Crystal record: RuVCN (P3m1)

RuVCN was modelled from RuMoCN (P3m1; itself made from MoN by substitution) by replacing Mo by V.

How was it computed?
Structure relaxed by r2SCAN in the program VASP. Relaxed separately: the machine-learned potential SevenNet-l3i5.

Computing times, on virtual CPUs of a shared server
Method | k-points | One run
r2SCAN (VASP) | 15×15×3 | not given
r2SCAN (GPAW) | 15×15×3 | 3.7 min on 8 CPUs
SevenNet-l3i5 | n/a | under 1 s on 1 CPU
One run is the wall time to compute the 8-atom cell from scratch, at fixed geometry with those k-points, plus any analysis of its bands, orbitals and charges, which differs between methods.

The density of states is a broadened average over interpolated bands, and can be 20% or more from the value at the Fermi level itself. The formation energy's elemental references include diamond-cubic C.

Where are the atoms?
data_RuVCN
_symmetry_space_group_name_H-M 'P3m1'
_symmetry_Int_Tables_number 156
_cell_length_a 2.822
_cell_length_b 2.822
_cell_length_c 10.79
_cell_angle_alpha 90
_cell_angle_beta 90
_cell_angle_gamma 120
loop_
_atom_site_label
_atom_site_fract_x
_atom_site_fract_y
_atom_site_fract_z
C1 0.6667 0.3333 0.6187
C2 0.6667 0.3333 0.8798
N1 0.3333 0.6667 0.3756
N2 0.3333 0.6667 0.1465
V1 0 0 0.2481
V2 0 0 0.4944
Ru1 0 0 0.7433
Ru2 0 0 0.9937

What does the calculation predict?
Property | r2SCAN | SevenNet-l3i5
Formation energy (eV/atom) | −0.304 | −0.172
Volume per atom (Å³) | 9.30 | 9.73
Density of states at E_F (states/eV per atom) | 0.49 | n/a

It has no band gap in r2SCAN, and the states at the Fermi level are mainly Ru d and V d.

What is known of its stability?
At 0 K, SevenNet-l3i5 finds a vibration that is very soft or unstable.